Crystal record: Pt3Cu2In (Cmmm)

The starting structure is a calculated one from the Alexandria database (agm005706692).

How was it computed?
Our DFT code relaxed the cell in r2SCAN, with our DFT code's soft PAW datasets, plane waves to 500 eV, Gaussian smearing of 0.1 eV. That geometry also served for the hybrid HSE06 (our DFT code). A copy was also relaxed with PBEsol (our DFT code) and the machine-learned potential PET-OMat-S.

Computing times, on virtual CPUs of a shared AMD EPYC server
Method | k-points | One run
r2SCAN (our DFT code) | 8×8×5 | 1.9 min on 1 CPU
r2SCAN (VASP) | 8×8×5 | not given
PBEsol (our DFT code) | 8×8×5 | 75 s on 1 CPU
r2SCAN+SOC (our DFT code) | 8×8×5 | 1.7 min on 4 CPUs
HSE06 (our DFT code) | 8×8×5 | 46 s on 16 CPUs
PET-OMat-S | n/a | under 1 s on 1 CPU
One run is the wall time to compute the 12-atom cell from scratch, at fixed geometry with those k-points, plus any analysis of its bands, orbitals and charges, which differs between methods.

HSE06 tends to make a metal's bands too wide and its moments too large, so a GGA is often nearer to measurement. The density of states is a broadened average over interpolated bands, and can be 20% or more from the value at the Fermi level itself.

What does the calculation predict?
Property | r2SCAN | HSE06 | PBEsol | PET-OMat-S
Formation energy (eV/atom) | −0.338 | n/a | −0.282 | −0.284
Volume per atom (Å³) | 14.72 | n/a | 14.49 | 15.11
Bulk modulus (GPa) | n/a | n/a | 207 | 175
Density of states within 0.4 eV of E_F (states/eV per atom) | 0.38 | 0.27 | 0.42 | n/a
Shear modulus (GPa) | n/a | n/a | 64 | 54
Debye temperature from elasticity (K) | n/a | n/a | 277 | 257

It has no band gap in r2SCAN. It has none in HSE06 either.

What is known of its stability?
At 0 K, PBEsol finds no imaginary vibration at the zone centre.

Where are the atoms?
The crystal is orthorhombic (Cmmm). Its primitive cell in extended XYZ format, in Å:
12
Lattice="2.03 -6.0785 0 2.03 6.0785 0 0 0 7.1575" pbc="T T T"
Cu 2.03 0 0
Cu 2.03 0 3.579
Cu 2.03 -4.011 0
Cu 2.03 4.011 0
In 2.03 -4.188 3.579
In 2.03 4.188 3.579
Pt 0 0 1.617
Pt 0 0 5.54
Pt 2.03 -2.009 1.696
Pt 2.03 2.009 5.462
Pt 2.03 2.009 1.696
Pt 2.03 -2.009 5.462